Computed properties of Ge2SbAsSe5 (P3m1)

This crystal was modelled from Ge2SbAsTe5 (P3m1; itself made from Ge2As2Te5 by substitution) by replacing Te by Se.

Method
VASP relaxed the cell in rev-vdW-DF2, with PBE PAW potentials (Ge_d, As, Se, Sb), a 500 eV cutoff, Gaussian smearing of 0.02 eV. That geometry also served for the hybrid HSE06@PBE (GPAW) and GLLB-SC (GPAW).

Computing times, on virtual CPUs of a shared server
Method | k-points | One run
rev-vdW-DF2 (VASP) | 8×8×2 | not given
GLLB-SC (GPAW) | 8×8×2 | 56 s on 2 CPUs
HSE06@PBE (GPAW) | 4×4×1 | 43 s on 2 CPUs
One run is the wall time to compute the 9-atom cell from scratch, at fixed geometry with those k-points, plus any analysis of its bands, orbitals and charges, which differs between methods.

Structure
The crystal is trigonal (P3m1). Its primitive cell in extended XYZ format, in Å:
9
Lattice="1.9765 -3.4234 0 -3.953 0 0 0 0 -15.9032" pbc="T T T"
Ge -1.977 -1.141 -6.213
Ge 0 -2.282 -9.526
As 0 0 -2.871
Sb 0 0 -13.099
Se 0 -2.282 -4.614
Se -1.977 -1.141 -1.484
Se 0 -2.282 -14.712
Se 0 0 -7.889
Se -1.977 -1.141 -11.156

Ge has 6 Se at 2.79 to 2.83 Å; Sb has 6 Se at 2.79 to 3.00 Å; As has 6 Se at 2.67 to 2.87 Å.

Properties
Property | Method and value
Band gap (eV) | rev-vdW-DF2 gives 0.18, HSE06@PBE gives 0.40, GLLB-SC gives 0.42
Formation energy (eV/atom) | rev-vdW-DF2 gives −0.218
Volume per atom (Å³) | rev-vdW-DF2 gives 23.91
Harmonic-mean electron mass (m_e) | GLLB-SC gives 0.411
Harmonic-mean hole mass (m_e) | GLLB-SC gives 0.18

The rev-vdW-DF2 gap is so narrow that the bands may be crossed or inverted.